Relaxed structures from a DFT study of Ca on Ti's site in TiO2 (P42/mnm)

They can include metastable forms and reference structures, such as a clean host or a free molecule. Learned potentials proposed many of the starting structures, and made any amorphous part.

A periodic cell (CaO52Ti25, charge -2), relaxed in r2SCAN:
78
Lattice="9.1927 0 -2.9531 0 4.5963 -8.8593 4.5963 9.1927 0" pbc="T T T"
Ti 6.908 6.854 -10.329
O 10.083 8.282 -10.311
O 8.275 10.067 -10.335
Ti 11.473 11.44 -10.343
O 10.075 12.881 -10.306
O 8.211 5.566 -10.067
O 1.549 6.115 -8.856
O 3.245 7.857 -8.852
Ti 4.628 9.186 -8.872
Ti 9.155 9.197 -8.855
O 5.976 10.653 -8.856
O 7.749 12.428 -8.857
O 12.358 12.382 -8.857
Ti 4.6 4.632 -8.848
Ti 9.19 4.583 -8.813
O 5.928 6.034 -8.824
O 10.603 6.009 -8.845
O 7.763 7.833 -8.826
O 10.548 10.578 -8.841
O 5.476 3.708 -7.4
O 3.692 5.503 -7.357
Ti 2.309 6.938 -7.381
Ti 6.931 6.886 -7.37
Ti 11.463 6.897 -7.392
O 5.509 8.32 -7.391
O 10.084 8.289 -7.371
O 3.698 10.106 -7.378
O 8.275 10.085 -7.376
O 12.879 10.112 -7.442
Ti 6.886 11.534 -7.369
Ti 11.477 11.497 -7.407
O 8.28 5.51 -7.325
O 0.965 3.625 -7.125
O 3.253 3.173 -5.873
O 7.747 3.237 -5.941
Ti 4.576 4.585 -5.896
Ti 9.199 4.56 -5.884
O 5.994 5.997 -5.906
O 10.572 5.978 -5.919
O 3.214 7.81 -5.88
O 7.793 7.793 -5.899
Ti 4.613 9.194 -5.925
Ti 9.194 9.22 -5.908
O 6.036 10.554 -5.867
O 10.528 10.62 -5.933
O 12.813 10.167 -4.692
O 5.509 8.278 -4.479
O 10.092 8.289 -4.451
Ti 2.305 2.266 -4.414
Ti 6.905 2.275 -4.445
O 0.906 3.676 -4.369
O 5.506 3.707 -4.432
O 10.089 3.68 -4.426
O 3.699 5.501 -4.43
O 8.279 5.467 -4.415
Ti 6.877 6.883 -4.439
Ti 11.487 6.862 -4.441
O 8.307 10.083 -4.404
O 6.035 1.363 -2.95
O 7.812 3.137 -2.951
O 3.233 3.213 -2.962
Ti 4.608 4.592 -2.969
O 10.543 5.932 -2.953
O 6.02 5.957 -2.978
O 3.181 7.779 -2.96
O 7.856 7.758 -2.981
Ti 4.569 9.19 -3.004
Ca 9.183 0.011 -2.949
O 1.427 1.406 -2.948
Ti 9.166 4.6 -2.941
O 12.236 7.677 -2.95
Ti 9.199 9.136 -2.948
O 5.564 8.23 -1.73
O 3.715 0.908 -1.499
Ti 2.334 2.312 -1.48
O 5.511 3.723 -1.473
O 3.705 5.507 -1.492
Ti 6.854 6.936 -1.491

A periodic cell (CaO52Ti25), relaxed in r2SCAN:
78
Lattice="9.1927 0 -2.9531 0 4.5963 -8.8593 4.5963 9.1927 0" pbc="T T T"
Ti 6.878 6.938 -10.288
O 10.072 8.18 -10.327
O 8.284 10.051 -10.329
Ti 11.467 11.423 -10.295
O 10.104 12.858 -10.308
O 8.209 5.675 -9.909
Ti 4.611 4.677 -8.886
O 3.109 7.67 -8.865
Ti 4.594 9.203 -8.871
O 5.939 10.652 -8.891
O 7.819 12.39 -8.862
O 12.381 12.368 -8.87
Ti 9.229 4.609 -8.806
O 5.929 6.044 -8.792
O 10.656 6.01 -8.819
O 7.717 7.881 -8.796
Ti 9.172 9.147 -8.789
O 10.558 10.552 -8.835
O 5.492 3.739 -7.41
O 3.654 5.494 -7.383
O 5.463 8.287 -7.396
O 10.091 8.274 -7.354
O 3.656 10.019 -7.384
O 8.278 10.075 -7.39
O 12.883 10.119 -7.448
Ti 11.448 11.535 -7.409
Ti 6.824 11.629 -7.406
O 8.289 5.526 -7.29
Ti 6.907 6.874 -7.337
Ti 11.443 6.859 -7.251
O 0.925 3.716 -7.239
Ti 2.444 7.018 -7.172
O 7.72 3.268 -5.954
O 3.248 3.195 -5.939
Ti 4.582 4.582 -5.914
Ti 9.116 4.55 -5.874
O 5.977 6.004 -5.882
O 10.57 5.957 -5.882
O 7.777 7.805 -5.871
Ti 4.71 9.255 -5.931
Ti 9.155 9.276 -5.903
O 6.027 10.593 -5.935
O 10.499 10.657 -5.947
O 3.236 7.823 -5.813
O 12.782 10.251 -4.795
O 5.515 8.302 -4.465
O 10.128 8.281 -4.473
Ti 2.31 2.33 -4.432
Ti 6.835 2.303 -4.449
O 10.07 3.584 -4.406
O 0.912 3.705 -4.37
O 5.493 3.735 -4.405
O 8.256 5.439 -4.381
O 3.687 5.49 -4.422
Ti 11.433 6.849 -4.355
Ti 6.896 6.92 -4.428
O 8.339 10.095 -4.404
O 1.421 1.417 -3.101
Ti 4.517 9.253 -3.05
O 6.164 1.292 -2.955
O 3.222 3.188 -2.987
Ti 9.226 4.5 -2.958
Ti 4.613 4.683 -2.956
O 7.863 7.756 -2.967
Ti 9.263 9.126 -2.961
Ca 8.806 0.213 -2.903
O 7.801 3.126 -2.933
O 10.515 5.916 -2.931
O 5.924 6.106 -2.878
O 12.304 7.579 -2.93
O 3.265 7.739 -2.895
O 3.888 0.97 -1.577
Ti 2.373 2.278 -1.579
O 5.469 3.704 -1.476
O 3.63 5.414 -1.465
Ti 7.041 6.837 -1.452
O 5.781 8.688 -1.473
O 1.608 0.687 -0.732

A periodic cell (CaO128Ti63, charge -2), relaxed in r2SCAN:
192
Lattice="-9.1927 -9.1927 0 9.1927 -9.1927 0 0 -9.1927 11.8124" pbc="T T T"
Ti -2.276 -16.114 1.487
Ti 2.312 -16.065 1.47
O -3.7 -14.685 1.474
O 0.901 -14.679 1.488
O -5.492 -12.893 1.475
O -0.904 -12.892 1.464
O 3.693 -12.886 1.485
Ti -6.916 -11.464 1.486
Ti -2.301 -11.492 1.472
Ti 2.303 -11.498 1.476
Ti 6.877 -11.516 1.468
O -3.7 -10.096 1.464
O 0.901 -10.094 1.466
O 5.485 -10.097 1.487
O -5.486 -8.289 1.488
O -0.901 -8.291 1.467
O 3.699 -8.291 1.463
Ti -2.303 -6.888 1.473
Ti 2.302 -6.895 1.473
O -3.694 -5.5 1.485
O 0.903 -5.494 1.463
O -0.902 -3.708 1.486
O -0.975 -17.412 1.742
O -8.222 -10.167 1.735
Ti -4.593 -13.79 2.932
O -3.196 -12.389 2.95
O 1.395 -12.39 2.947
O -1.399 -10.592 2.941
O 3.196 -10.589 2.947
Ti 0.001 -9.192 2.943
O -3.197 -7.798 2.946
O 1.4 -7.793 2.941
O -1.396 -5.997 2.946
O 3.197 -5.996 2.95
Ti -0.001 -18.392 2.995
O -3.25 -16.955 2.984
O 1.415 -16.971 2.966
O 3.211 -15.173 2.98
O -1.431 -15.136 2.985
Ti -0.016 -13.791 2.955
Ti 4.595 -13.79 2.96
O -7.763 -12.441 2.984
O 5.979 -12.407 2.979
O -5.945 -10.622 2.984
O 7.775 -10.61 2.966
Ti -4.6 -9.202 2.954
Ti 4.6 -9.182 2.953
Ti 0.015 -4.593 2.954
O 3.695 -17.493 4.428
Ti -2.303 -16.082 4.437
Ti 2.294 -16.09 4.42
O -3.701 -14.683 4.436
O 0.892 -14.69 4.427
O 5.498 -14.692 4.431
O -5.49 -12.894 4.435
O -0.892 -12.874 4.434
O 3.693 -12.887 4.431
O 8.299 -12.889 4.427
Ti -6.888 -11.498 4.438
Ti -2.298 -11.487 4.43
Ti 2.302 -11.496 4.421
Ti 6.894 -11.49 4.421
O -3.683 -10.085 4.433
O 0.903 -10.096 4.402
O 5.496 -10.086 4.427
O -0.902 -8.29 4.402
O 3.681 -8.301 4.433
Ti -2.301 -6.891 4.419
Ti 2.299 -6.894 4.432
O 0.892 -5.511 4.433
O 0.911 -19.298 4.501
O -0.914 -17.474 4.501
O -1.402 -19.787 5.912
Ti -0.003 -18.385 5.92
O -3.212 -16.979 5.915
O 1.399 -16.985 5.912
O 5.981 -16.98 5.89
O -5.994 -15.187 5.896
O -1.406 -15.174 5.916
O 3.197 -15.188 5.911
O 7.786 -15.174 5.891
Ti -4.598 -13.79 5.893
Ti 0 -13.789 5.903
Ti 4.595 -13.791 5.914
O -7.787 -12.405 5.915
O -3.198 -12.39 5.895
O 1.405 -12.404 5.891
O 5.993 -12.393 5.911
O -5.982 -10.599 5.916
O -1.401 -10.594 5.894
O 3.211 -10.6 5.891
Ti -4.598 -9.193 5.903
Ti 0.003 -9.194 5.886
Ti 4.596 -9.192 5.903
O 1.401 -7.792 5.894
Ti -0.001 -4.596 5.903
O 0.912 -10.105 7.307
O -0.912 -8.281 7.306
O -0.892 -22.068 7.373
Ti -2.299 -20.685 7.373
Ti 2.301 -20.687 7.386
O -3.683 -19.278 7.373
O 0.902 -19.29 7.404
O -5.497 -17.492 7.379
O -0.904 -17.483 7.404
O 3.682 -17.494 7.373
Ti -6.897 -16.09 7.386
Ti -2.303 -16.084 7.384
Ti 2.298 -16.089 7.373
Ti 6.885 -16.08 7.367
O -8.3 -14.691 7.379
O -3.694 -14.691 7.375
O 0.892 -14.704 7.373
O 5.489 -14.685 7.371
O -5.499 -12.887 7.375
O -0.894 -12.889 7.379
O 3.7 -12.895 7.371
Ti -2.3 -11.492 7.382
Ti 2.303 -11.496 7.369
O -3.696 -10.086 7.379
O -7.776 -16.97 8.842
O 5.943 -16.956 8.822
O -5.981 -15.173 8.828
O 7.761 -15.137 8.822
Ti -4.597 -13.789 8.847
O -3.213 -12.406 8.827
O 1.429 -12.441 8.823
O -1.416 -10.608 8.841
O 3.247 -10.623 8.823
Ti -0.009 -9.192 8.81
Ti -0.012 -22.986 8.853
O -3.198 -21.583 8.857
O 1.395 -21.583 8.86
O -1.4 -19.786 8.865
O 3.196 -19.781 8.86
Ti -4.599 -18.4 8.852
Ti -0.001 -18.386 8.862
Ti 4.599 -18.374 8.853
O -3.197 -16.99 8.859
O 1.398 -16.987 8.865
O -1.396 -15.189 8.86
O 3.195 -15.19 8.857
Ti 0.012 -13.788 8.85
Ti 4.591 -13.788 8.875
O 8.218 -17.41 10.067
O 0.971 -10.165 10.071
O 0.902 -23.872 10.32
O -0.904 -22.085 10.343
O 3.693 -22.079 10.322
Ti -2.301 -20.685 10.332
Ti 2.304 -20.69 10.332
O -3.7 -19.289 10.343
O 0.9 -19.287 10.339
O 5.485 -19.289 10.318
O -5.485 -17.482 10.319
O -0.902 -17.485 10.34
O 3.699 -17.483 10.343
Ti -6.877 -16.073 10.335
Ti -2.305 -16.082 10.33
Ti 2.3 -16.088 10.333
Ti 6.915 -16.108 10.318
O -3.694 -14.693 10.322
O 0.902 -14.687 10.342
O 5.491 -14.686 10.332
O -0.902 -12.9 10.319
O 3.7 -12.894 10.332
Ti -2.313 -11.512 10.335
Ti 2.267 -11.464 10.317
O -1.368 -24.417 11.81
Ti 0.003 -22.99 11.809
O -3.198 -21.582 11.809
O 1.402 -21.59 11.81
O -6.031 -19.753 11.809
O -1.399 -19.784 11.809
O 3.203 -19.788 11.81
Ti -4.605 -18.38 11.811
Ti 0 -18.386 11.809
Ti 4.606 -18.394 11.809
Ca 9.187 -18.381 11.81
O -3.204 -16.984 11.809
O 1.398 -16.988 11.809
O 6.031 -17.019 11.81
O -7.668 -16.865 11.81
O -1.402 -15.182 11.809
O 3.196 -15.189 11.809
O -5.956 -15.146 11.811
Ti -4.598 -13.791 11.809
Ti 0 -13.783 11.808
Ti 4.594 -13.788 11.809
O -3.238 -12.434 11.809
O 1.368 -12.356 11.81
O -1.525 -10.715 11.809

A periodic cell (CaO128Ti63), relaxed in r2SCAN:
192
Lattice="-9.1927 -9.1927 0 9.1927 -9.1927 0 0 -9.1927 11.8124" pbc="T T T"
O -1.365 -15.251 0.01
Ti 0.041 -13.827 0.008
O 5.913 -12.467 0.012
O -3.182 -12.389 0.015
O 1.414 -12.429 0.008
O -5.959 -10.562 0.027
O -1.371 -10.601 0.011
O 3.234 -10.628 0.009
Ti 4.601 -9.232 0.011
O 6.1 -7.857 0.02
O -3.153 -7.803 0.015
O 1.411 -7.786 0.009
O -1.376 -5.987 0.013
O 3.214 -5.981 0.007
Ti 0.033 -4.571 0.01
Ti -4.609 -13.746 0.058
Ca 8.791 -8.966 0.054
Ti -2.317 -16.032 1.527
O 0.902 -14.782 1.484
O -3.708 -14.656 1.485
O 3.668 -12.953 1.484
O -5.502 -12.871 1.49
O -0.871 -12.911 1.466
Ti -2.274 -11.492 1.493
Ti 2.313 -11.513 1.495
Ti 6.899 -11.526 1.483
Ti -6.981 -11.365 1.491
O -3.666 -10.083 1.483
O 0.921 -10.103 1.47
O 5.519 -10.1 1.497
O -5.494 -8.287 1.474
O -0.883 -8.298 1.475
O 3.719 -8.295 1.46
Ti -2.269 -6.887 1.49
Ti 2.317 -6.889 1.483
O -3.727 -5.543 1.48
O 0.934 -5.474 1.472
O -0.9 -3.721 1.497
O -8.274 -10.064 1.63
Ti 2.451 -15.987 1.686
O -0.98 -17.3 1.906
O 3.214 -10.607 2.948
Ti 0.01 -9.192 2.929
O 1.414 -7.793 2.932
O 3.219 -5.989 2.947
Ti 0.02 -18.376 3.016
O 1.467 -16.981 2.986
O -3.267 -16.927 3.01
O 3.237 -15.169 3.045
O -1.46 -15.078 3.019
Ti -0.012 -13.8 2.974
Ti -4.615 -13.739 2.967
Ti 4.681 -13.745 2.963
O -7.779 -12.386 2.979
O -3.178 -12.387 2.961
O 1.409 -12.407 2.957
O 5.997 -12.411 2.986
O -5.967 -10.584 2.982
O -1.374 -10.6 2.955
O 7.801 -10.615 2.966
Ti -4.576 -9.213 2.954
Ti 4.624 -9.169 2.96
O -3.193 -7.791 2.957
O -1.389 -5.99 2.956
Ti 0.032 -4.581 2.968
O -3.695 -14.66 4.449
O 0.906 -14.705 4.444
O 5.496 -14.684 4.446
O -5.481 -12.867 4.447
O -0.862 -12.869 4.449
O 3.702 -12.885 4.426
O 8.307 -12.885 4.433
Ti -2.282 -11.497 4.448
Ti 2.314 -11.493 4.428
O -3.676 -10.093 4.437
O 0.917 -10.097 4.404
O 5.524 -10.089 4.426
O -0.893 -8.292 4.401
O 3.69 -8.313 4.434
Ti -2.298 -6.891 4.427
Ti 2.32 -6.886 4.406
O 0.909 -5.501 4.43
O 0.931 -19.274 4.515
O -0.898 -17.462 4.543
O 3.707 -17.495 4.455
Ti -2.285 -16.082 4.469
Ti -6.881 -11.482 4.451
Ti 6.931 -11.468 4.455
Ti 2.27 -16.146 4.551
Ti 0.028 -9.196 5.85
O -1.377 -19.799 5.926
Ti -4.579 -18.382 5.905
Ti -0.008 -18.407 5.946
O -3.192 -16.967 5.928
O 5.988 -16.976 5.898
O -5.975 -15.176 5.857
O -1.379 -15.163 5.934
O 3.203 -15.188 5.934
O 7.787 -15.168 5.897
Ti -9.175 -13.786 5.913
Ti -4.563 -13.797 5.902
Ti 0.034 -13.786 5.923
Ti 4.575 -13.753 5.905
O -7.779 -12.392 5.917
O -3.174 -12.381 5.925
O 1.42 -12.388 5.913
O 6 -12.389 5.918
O -5.963 -10.606 5.937
O -1.384 -10.587 5.904
O 3.217 -10.592 5.908
Ti -4.589 -9.202 5.914
O 1.409 -7.795 5.862
O 1.402 -16.985 5.973
Ti -6.876 -16.103 7.319
O 0.908 -10.077 7.321
O -0.919 -8.268 7.299
O -0.875 -22.071 7.384
Ti -2.289 -20.706 7.405
Ti 2.315 -20.7 7.407
O -3.646 -19.287 7.36
O 0.921 -19.295 7.426
O -5.455 -17.489 7.369
O -0.877 -17.486 7.423
O 3.685 -17.504 7.388
Ti -2.265 -16.078 7.404
Ti 6.867 -16.051 7.362
O -8.28 -14.681 7.369
O -3.685 -14.697 7.387
O 0.94 -14.657 7.421
O 5.48 -14.66 7.371
O -5.497 -12.909 7.397
O -0.876 -12.877 7.39
O 3.675 -12.886 7.404
Ti -2.261 -11.464 7.395
Ti 2.287 -11.441 7.391
O -3.657 -10.076 7.407
Ti 2.325 -16.066 7.453
O -7.787 -16.965 8.708
Ti -4.525 -18.388 8.847
O 5.907 -16.918 8.82
O -5.973 -15.217 8.802
O 7.735 -15.1 8.812
Ti -4.568 -13.785 8.844
Ti 4.62 -13.779 8.849
O -3.206 -12.414 8.829
O 3.252 -10.579 8.839
Ti -0.078 -9.111 8.759
Ti -0.01 -23.02 8.858
O -3.183 -21.59 8.873
O 1.407 -21.601 8.878
O -1.376 -19.798 8.88
O 3.217 -19.803 8.882
Ti 0.017 -18.398 8.873
Ti 4.603 -18.367 8.865
O -3.122 -17 8.855
O 1.416 -16.98 8.892
O -1.372 -15.168 8.877
O 3.229 -15.187 8.889
Ti 0.02 -13.74 8.88
O 1.35 -12.256 8.929
O -1.331 -10.631 8.897
O 8.168 -17.333 9.966
Ti -6.835 -16.104 10.209
O 0.894 -23.971 10.334
O 3.671 -22.143 10.337
Ti 2.303 -20.712 10.338
O -3.665 -19.31 10.349
O 5.517 -19.293 10.327
O -5.315 -17.424 10.277
Ti -2.257 -16.075 10.345
Ti 6.83 -16.045 10.325
O -3.717 -14.736 10.341
O 0.944 -14.651 10.348
O -0.926 -12.933 10.345
O 3.697 -12.85 10.34
O -0.874 -22.111 10.36
Ti -2.263 -20.695 10.36
O 0.925 -19.297 10.357
O -0.876 -17.488 10.354
O 3.716 -17.489 10.371
Ti 2.312 -16.083 10.371
O 5.477 -14.657 10.351
Ti -2.349 -11.556 10.36
Ti 2.42 -11.472 10.359
O 1.173 -9.679 10.355
O -7.611 -17.678 11.091
Ti 0.022 -18.396 11.81
Ti -4.551 -18.348 11.797
O -6.105 -15.315 11.809
Ti -4.631 -13.843 11.805
O 1.363 -12.288 11.79
O -1.486 -10.791 11.81

A periodic cell (CaO52Ti25), relaxed in HSE06:
78
Lattice="9.1927 0 -2.9531 0 4.5963 -8.8593 4.5963 9.1927 0" pbc="T T T"
Ti 6.894 6.939 -10.289
O 10.072 8.188 -10.325
O 8.29 10.05 -10.318
Ti 11.47 11.414 -10.295
O 10.094 12.862 -10.309
O 8.216 5.657 -9.931
Ti 4.625 4.683 -8.879
O 3.083 7.651 -8.863
Ti 4.623 9.235 -8.876
O 5.948 10.665 -8.889
O 7.808 12.387 -8.86
O 12.364 12.358 -8.87
Ti 9.23 4.627 -8.809
O 5.937 6.044 -8.796
O 10.659 6.017 -8.812
O 7.724 7.861 -8.795
Ti 9.178 9.134 -8.771
O 10.565 10.557 -8.835
O 12.889 10.112 -7.45
O 5.487 3.741 -7.403
O 3.666 5.486 -7.378
O 5.463 8.3 -7.402
O 10.092 8.277 -7.351
O 3.672 10.025 -7.389
O 8.297 10.055 -7.389
Ti 11.444 11.543 -7.415
Ti 6.819 11.654 -7.405
O 8.288 5.518 -7.295
Ti 6.91 6.869 -7.333
O 0.925 3.718 -7.226
Ti 11.44 6.852 -7.235
Ti 2.453 7.028 -7.16
O 7.715 3.255 -5.952
O 3.242 3.197 -5.939
Ti 9.093 4.543 -5.877
Ti 4.575 4.58 -5.91
O 5.986 6.012 -5.883
O 10.575 5.958 -5.891
O 7.768 7.791 -5.872
Ti 4.735 9.259 -5.939
Ti 9.152 9.289 -5.896
O 6.037 10.595 -5.939
O 10.506 10.661 -5.943
O 3.235 7.817 -5.825
O 12.773 10.239 -4.785
O 5.507 8.305 -4.469
O 10.117 8.281 -4.463
Ti 2.296 2.336 -4.421
Ti 6.829 2.295 -4.437
O 10.057 3.595 -4.406
O 0.898 3.719 -4.376
O 5.486 3.736 -4.406
O 8.272 5.428 -4.386
O 3.701 5.484 -4.411
Ti 6.889 6.929 -4.43
Ti 11.421 6.851 -4.356
O 8.342 10.084 -4.407
O 1.414 1.438 -3.116
Ti 4.496 9.266 -3.057
O 3.214 3.172 -2.981
Ti 9.237 4.491 -2.964
Ti 4.625 4.693 -2.954
O 7.854 7.746 -2.967
Ti 9.259 9.127 -2.956
Ca 8.813 0.179 -2.908
O 6.144 1.31 -2.95
O 7.795 3.123 -2.929
O 10.521 5.907 -2.933
O 5.946 6.096 -2.882
O 12.275 7.578 -2.935
O 3.251 7.742 -2.898
O 3.883 0.947 -1.569
Ti 2.378 2.276 -1.574
O 5.472 3.714 -1.465
O 3.647 5.415 -1.465
Ti 7.073 6.821 -1.455
O 5.777 8.73 -1.494
O 1.581 0.698 -0.768

A periodic cell (CaO52Ti25, charge -2), relaxed in HSE06:
78
Lattice="9.1927 0 -2.9531 0 4.5963 -8.8593 4.5963 9.1927 0" pbc="T T T"
Ti 11.473 11.438 -10.351
Ti 6.918 6.844 -10.329
O 10.076 8.288 -10.309
O 8.281 10.062 -10.333
O 10.066 12.887 -10.311
O 8.217 5.564 -10.063
O 1.552 6.124 -8.854
O 3.249 7.856 -8.853
Ti 4.632 9.184 -8.874
Ti 9.149 9.2 -8.852
O 5.978 10.661 -8.854
O 7.742 12.428 -8.856
O 12.349 12.373 -8.859
Ti 4.605 4.635 -8.849
Ti 9.188 4.585 -8.815
O 5.94 6.034 -8.824
O 10.611 6.017 -8.847
O 7.758 7.823 -8.823
O 10.552 10.58 -8.843
O 5.471 3.711 -7.403
O 3.7 5.496 -7.357
Ti 2.311 6.941 -7.383
Ti 6.932 6.887 -7.367
Ti 11.465 6.898 -7.393
O 5.501 8.329 -7.389
O 10.076 8.295 -7.373
O 3.704 10.103 -7.381
O 8.284 10.082 -7.373
O 12.888 10.105 -7.44
Ti 6.877 11.542 -7.366
Ti 11.482 11.496 -7.409
O 8.283 5.507 -7.322
O 0.962 3.631 -7.113
O 3.246 3.173 -5.873
O 7.743 3.224 -5.941
Ti 4.58 4.58 -5.897
Ti 9.192 4.564 -5.885
O 6 6 -5.905
O 10.576 5.979 -5.923
O 3.21 7.81 -5.882
O 7.786 7.789 -5.9
Ti 4.612 9.198 -5.921
Ti 9.197 9.221 -5.909
O 6.041 10.566 -5.863
O 10.537 10.619 -5.935
O 12.818 10.161 -4.701
O 5.501 8.283 -4.484
Ti 2.303 2.271 -4.41
Ti 6.912 2.263 -4.448
O 0.895 3.683 -4.364
O 5.499 3.708 -4.432
O 10.078 3.686 -4.426
O 3.709 5.493 -4.432
O 8.283 5.462 -4.413
Ti 6.872 6.884 -4.442
Ti 11.486 6.856 -4.441
O 10.086 8.294 -4.449
O 8.314 10.079 -4.405
Ca 9.185 0.01 -2.95
O 7.808 3.128 -2.952
O 3.232 3.21 -2.96
Ti 4.613 4.59 -2.969
O 10.539 5.931 -2.952
O 6.026 5.969 -2.98
O 12.235 7.666 -2.954
O 3.174 7.771 -2.958
O 7.844 7.756 -2.981
Ti 9.194 9.133 -2.951
Ti 4.572 9.188 -2.999
O 1.439 1.416 -2.947
O 6.044 1.36 -2.949
Ti 9.16 4.603 -2.939
O 5.563 8.23 -1.736
O 3.719 0.903 -1.498
Ti 2.333 2.317 -1.472
O 5.505 3.727 -1.473
O 3.711 5.502 -1.494
Ti 6.845 6.945 -1.488

A periodic cell (CaO52Ti25, charge -1, net moment 1 μB), relaxed in HSE06:
78
Lattice="9.1927 0 -2.9531 0 4.5963 -8.8593 4.5963 9.1927 0" pbc="T T T"
Ti 6.932 6.852 -10.319
O 10.087 8.273 -10.31
O 8.296 10.041 -10.329
Ti 11.471 11.436 -10.347
O 10.066 12.888 -10.307
O 8.224 5.564 -10.055
Ti 4.602 4.655 -8.864
O 1.556 6.108 -8.86
O 3.246 7.848 -8.854
Ti 4.614 9.205 -8.899
O 5.98 10.663 -8.868
O 7.743 12.423 -8.872
O 12.343 12.379 -8.854
Ti 9.184 4.573 -8.815
O 5.941 6.035 -8.818
O 10.622 6.014 -8.828
O 7.764 7.821 -8.818
Ti 9.216 9.148 -8.799
O 10.554 10.581 -8.844
O 12.873 10.118 -7.459
O 5.458 3.714 -7.398
O 3.696 5.493 -7.355
Ti 2.313 6.933 -7.378
Ti 6.932 6.894 -7.359
O 5.502 8.328 -7.401
O 10.093 8.297 -7.357
O 3.703 10.103 -7.388
O 8.293 10.071 -7.382
Ti 6.863 11.552 -7.363
Ti 11.429 11.554 -7.403
O 8.288 5.51 -7.325
O 0.959 3.64 -7.133
Ti 4.625 9.173 -5.974
O 3.236 3.169 -5.865
O 7.726 3.242 -5.941
Ti 4.57 4.6 -5.893
Ti 9.159 4.595 -5.887
O 5.995 6.003 -5.897
O 10.583 5.99 -5.923
O 3.211 7.805 -5.886
O 7.779 7.79 -5.891
Ti 9.164 9.253 -5.891
O 6.041 10.567 -5.875
O 10.525 10.633 -5.926
O 12.807 10.186 -4.695
O 5.489 8.298 -4.496
Ti 2.279 2.287 -4.409
Ti 6.892 2.281 -4.442
O 0.884 3.672 -4.357
O 5.492 3.722 -4.425
O 10.081 3.683 -4.432
O 3.71 5.502 -4.426
O 8.288 5.457 -4.399
Ti 2.29 6.866 -4.432
Ti 6.834 6.92 -4.43
Ti 11.471 6.869 -4.425
O 10.08 8.294 -4.445
O 8.307 10.077 -4.395
Ti 4.478 9.287 -3.084
Ca 9.155 0.033 -2.954
O 3.218 3.204 -2.968
Ti 4.605 4.569 -2.959
Ti 9.207 4.551 -2.982
O 6.012 5.993 -2.954
O 12.242 7.664 -2.951
O 7.828 7.763 -2.96
Ti 9.219 9.142 -2.955
O 1.43 1.371 -2.926
O 6.042 1.368 -2.943
O 7.809 3.129 -2.942
O 10.542 5.931 -2.946
O 3.216 7.782 -2.927
O 5.576 8.218 -1.758
O 3.729 0.909 -1.496
Ti 2.345 2.304 -1.456
O 5.502 3.733 -1.475
O 3.696 5.493 -1.492
Ti 7.025 6.782 -1.472

A periodic cell (CaO52Ti25), relaxed in DD-RSH-CAM:
78
Lattice="9.1927 0 -2.9531 0 4.5963 -8.8593 4.5963 9.1927 0" pbc="T T T"
Ti 6.912 6.929 -10.285
O 10.07 8.193 -10.315
O 8.299 10.046 -10.314
Ti 11.466 11.404 -10.297
O 10.085 12.868 -10.308
O 8.218 5.649 -9.954
Ti 4.638 4.684 -8.876
O 3.033 7.602 -8.864
Ti 4.69 9.306 -8.884
O 5.958 10.671 -8.887
O 7.801 12.388 -8.863
O 12.345 12.351 -8.873
Ti 9.246 4.655 -8.797
O 5.942 6.044 -8.798
O 10.653 6.019 -8.809
O 7.726 7.853 -8.795
Ti 9.189 9.126 -8.765
O 10.563 10.557 -8.832
O 12.889 10.111 -7.453
O 5.482 3.743 -7.4
O 3.672 5.485 -7.368
O 5.465 8.31 -7.403
O 10.093 8.275 -7.351
O 3.682 10.032 -7.391
O 8.309 10.048 -7.384
Ti 11.441 11.552 -7.426
Ti 6.838 11.67 -7.383
O 8.286 5.514 -7.301
Ti 6.904 6.881 -7.326
O 0.935 3.712 -7.2
Ti 11.46 6.86 -7.238
Ti 2.45 7.025 -7.167
O 7.715 3.247 -5.953
O 3.242 3.2 -5.933
Ti 9.082 4.546 -5.867
Ti 4.572 4.588 -5.9
O 5.989 6.015 -5.882
O 10.584 5.965 -5.898
O 7.761 7.786 -5.874
Ti 4.728 9.263 -5.945
Ti 9.159 9.294 -5.891
O 6.039 10.6 -5.941
O 10.505 10.661 -5.937
O 3.24 7.817 -5.831
O 12.76 10.225 -4.769
O 5.501 8.309 -4.466
O 10.109 8.276 -4.454
Ti 2.278 2.344 -4.417
Ti 6.836 2.291 -4.442
O 10.049 3.6 -4.415
O 0.892 3.723 -4.381
O 5.482 3.74 -4.407
O 8.279 5.422 -4.39
O 3.708 5.487 -4.408
Ti 11.402 6.838 -4.357
Ti 6.867 6.942 -4.43
O 8.337 10.073 -4.408
O 1.396 1.447 -3.126
Ti 4.49 9.283 -3.055
O 6.124 1.325 -2.952
O 3.212 3.166 -2.981
Ti 9.243 4.478 -2.972
O 7.851 7.739 -2.968
Ti 9.272 9.146 -2.956
Ca 8.829 0.123 -2.909
O 7.789 3.123 -2.929
Ti 4.636 4.675 -2.948
O 10.515 5.895 -2.933
O 5.966 6.082 -2.884
O 12.249 7.565 -2.934
O 3.236 7.745 -2.896
O 3.869 0.939 -1.563
Ti 2.384 2.26 -1.572
O 5.475 3.724 -1.461
O 3.661 5.418 -1.463
Ti 7.116 6.826 -1.476
O 5.767 8.738 -1.52
O 1.552 0.7 -0.791
